Hexagonal K2NbVS4 from first principles

This crystal was modelled from Li2NbVSe4 (P-6m2) by replacing Se by S, then replacing Li by K.

PBEsol: plane-wave DFT (VASP), gave the structure
HSE06: hybrid DFT (VASP), at the PBEsol geometry
SevenNet-l3i5: machine-learned potential, relaxed for itself
r2SCAN: meta-GGA DFT (GPAW), relaxed for itself

Computing times, on virtual CPUs of a shared Intel Xeon server
Method | k-points | One run
PBEsol (VASP) | 8×8×2 | not given
r2SCAN (GPAW) | 8×8×2 | 4.1 min on 2 CPUs
TASK (GPAW) | 8×8×2 | 2.7 min on 2 CPUs
HSE06 (VASP) | 5×5×1 | not given
SevenNet-l3i5 | n/a | under 1 s on 1 CPU
PBEsol+DMFT (w2dynamics) | 14×14×2 | not given
One run is the wall time to compute the 8-atom cell from scratch, at fixed geometry with those k-points, plus any analysis of its bands, orbitals and charges, which differs between methods. Semilocal runs correct the energies, forces and stresses of HSE06 (VASP) for a coarse k-mesh, and a single run's time leaves them out. DMFT's k-points and times are for primitive cells, which can have fewer atoms, and one run covers its bands and all the iterations of its loop.

The formation energy's elemental references include the S8 molecule. The HSE06 k-mesh is coarse, which can put its gap about 0.05 eV off.

Property | Method and value
Band gap (eV) | PBEsol gives 0.24, HSE06 gives 0.39, r2SCAN gives 0.20
Formation energy (eV/atom) | PBEsol gives −1.175, SevenNet-l3i5 gives −1.061, r2SCAN gives −1.301
Volume per atom (Å³) | PBEsol gives 18.77, SevenNet-l3i5 gives 20.04, r2SCAN gives 19.40
Bulk modulus (GPa) | PBEsol gives 77, SevenNet-l3i5 gives 58, r2SCAN gives 76
Harmonic-mean electron mass (m_e) | HSE06 gives 0.404
Shear modulus (GPa) | PBEsol gives 50, SevenNet-l3i5 gives 32, r2SCAN gives 50
Debye temperature from elasticity (K) | PBEsol gives 447, SevenNet-l3i5 gives 362, r2SCAN gives 447

TASK in the program GPAW disagrees on the harmonic-mean electron mass, giving 0.808 m_e. Dynamical mean-field theory (PBEsol+DMFT in w2dynamics; U = 3 eV and J = 0.48 eV on Nb d; U = 4.9 eV and J = 0.64 eV on V d; a static U of 3 eV on S p) describes the paramagnet at 600 K. Such results depend on U and J, and some true Mott insulators stay metals. The paramagnet is a semimetal, or has a gap too narrow to survive at this temperature. It has no large unscreened d moment.

At 0 K, PBEsol finds no imaginary vibration at the zone centre.

The crystal is hexagonal (P-6m2). Its primitive cell in extended XYZ format, in Å:
8
Lattice="3.3654 0 0 -1.6827 2.9145 0 0 0 15.3125" pbc="T T T"
K 0 0 3.885
K 0 0 11.427
V 0 0 7.656
S 0 1.943 1.542
S 0 1.943 13.771
S 1.683 0.971 6.245
S 1.683 0.971 9.068
Nb 0 0 0